Computed properties of ReMoS4 (Amm2)

ReMoS4 was modelled from WMoS4 (Amm2) by replacing W by Re.

Method
Structure relaxed by r2SCAN+D3(BJ) in our DFT code. Relaxed separately: the hybrid HSE06+D3(BJ) (our DFT code) and rVV10 (our DFT code).

Computing times, on virtual CPUs of a shared AMD EPYC server
Method | k-points | One run
r2SCAN+D3(BJ) (our DFT code) | 11×7×7 | 58 s on 1 CPU
r2SCAN+D3(BJ) (VASP) | 11×7×7 | not given
rVV10 (our DFT code) | 11×7×7 | 48 s on 1 CPU
r2SCAN+rVV10 (VASP) | 11×7×7 | not given
TASK (VASP) | 11×7×7 | not given
HSE06+D3(BJ) (our DFT code) | 10×7×7 | 76 s on 6 CPUs
One run is the wall time to compute the 6-atom cell from scratch, at fixed geometry with those k-points, plus any analysis of its bands, orbitals and charges, which differs between methods.

The formation energy's elemental references include the S8 molecule. HSE06+D3(BJ) (our DFT code): In tests on layered crystals, this functional made a layer's own lattice about 1% too small, and put the layers about 3% too close. HSE06+D3(BJ) tends to make a metal's bands too wide and its moments too large, so a GGA is often nearer to measurement. The density of states is a broadened average over interpolated bands, and can be 20% or more from the value at the Fermi level itself.

Structure
data_ReMoS4
_symmetry_space_group_name_H-M 'Amm2'
_symmetry_Int_Tables_number 38
_cell_length_a 3.149
_cell_length_b 12.446
_cell_length_c 5.505
_cell_angle_alpha 90
_cell_angle_beta 90
_cell_angle_gamma 90
loop_
_atom_site_label
_atom_site_fract_x
_atom_site_fract_y
_atom_site_fract_z
S1 0 0.1295 0.3314
S2 0.5 0.3802 0.3317
Mo1 0.5 0 0.4794
Re1 0 0 0.0176

Properties
Property | Method and value
Formation energy (eV/atom) | r2SCAN+D3(BJ) gives −0.749, HSE06+D3(BJ) gives −0.748, rVV10 gives −0.669
Volume per atom (Å³) | r2SCAN+D3(BJ) gives 17.98, HSE06+D3(BJ) gives 16.76, rVV10 gives 18.57
Density of states at E_F (states/eV per atom) | r2SCAN+D3(BJ) gives 0.51, HSE06+D3(BJ) gives 0.35, rVV10 gives 0.55
Highest phonon at Γ (cm⁻¹) | r2SCAN+D3(BJ) gives 419, HSE06+D3(BJ) gives 441, rVV10 gives 390

It has no band gap in r2SCAN+D3(BJ), and the states at the Fermi level are mainly Re d and Mo d. It has none in HSE06+D3(BJ) either.

Stability
At 0 K, r2SCAN+D3(BJ) finds no imaginary vibration at the zone centre, though rVV10 finds almost no stiffness against one strain.